Crystal record: Cd3Hg5S7Se (P3m1)

Cd3Hg5S7Se was modelled from Cd3Zn5S7Se (P3m1; itself made from ZnS by substitution) by replacing Zn by Hg.

Method
The geometry is from r2SCAN (VASP, 450 eV cutoff) under symmetry constraints. Values from the hybrid HSE06 (VASP) and PBEsol (VASP) follow a separate relaxation.

Computing times, on virtual CPUs of a shared Intel Xeon server
Method | k-points | One run
r2SCAN (VASP) | 7×7×1 | not given
r2SCAN (GPAW) | 7×7×1 | 2.9 min on 8 CPUs
PBEsol (VASP) | 7×7×1 | not given
HLE17 (VASP) | 7×7×1 | not given
M11 (VASP) | 4×4×1 | not given
HSE06 (VASP) | 4×4×1 | not given
One run is the wall time to compute the 16-atom cell from scratch, at fixed geometry with those k-points, plus any analysis of its bands, orbitals and charges, which differs between methods. Semilocal runs correct the energies, forces and stresses of HSE06 (VASP) for a coarse k-mesh, and a single run's time leaves them out.

Spin-orbit coupling is left out of the properties listed below, though the crystal holds Hg. The formation energy's elemental references include the S8 molecule. The HSE06 k-mesh is coarse, which can put its gap about 0.1 eV off.

Structure
The crystal is trigonal (P3m1). Its primitive cell in extended XYZ format, in Å:
16
Lattice="-2.1035 3.6434 0 -2.1035 -3.6434 0 0 0 27.4807" pbc="T T T"
S -2.104 -1.214 16.455
S 0 0 26.541
S -2.104 1.214 5.894
S -2.104 1.214 23.184
S -2.104 1.214 13.02
S 0 0 19.816
S -2.104 -1.214 2.476
Hg -2.104 1.214 3.313
Hg -2.104 -1.214 27.383
Hg 0 0 6.733
Hg -2.104 1.214 10.468
Hg -2.104 -1.214 13.879
Se 0 0 9.42
Cd -2.104 1.214 20.634
Cd 0 0 23.989
Cd 0 0 17.262

Properties
Property | Method and value
Band gap (eV) | r2SCAN gives 0.00, HSE06 gives 0.44, PBEsol gives 0.00
Formation energy (eV/atom) | r2SCAN gives −0.421, HSE06 gives −0.421, PBEsol gives −0.340
Volume per atom (Å³) | r2SCAN gives 26.33, HSE06 gives 26.29, PBEsol gives 25.67

It has no band gap in r2SCAN. In GPAW, r2SCAN gives a formation energy of −0.466 eV/atom. M11 typically makes a semiconductor's gap 4.2 eV too wide. The hybrid M11 in the program VASP disagrees on the band gap, giving 4.66 eV.

Stability
At 0 K, the machine-learned potential PET-MAD-S 1.6+D3(BJ) finds no imaginary vibration in a supercell of 64 atoms.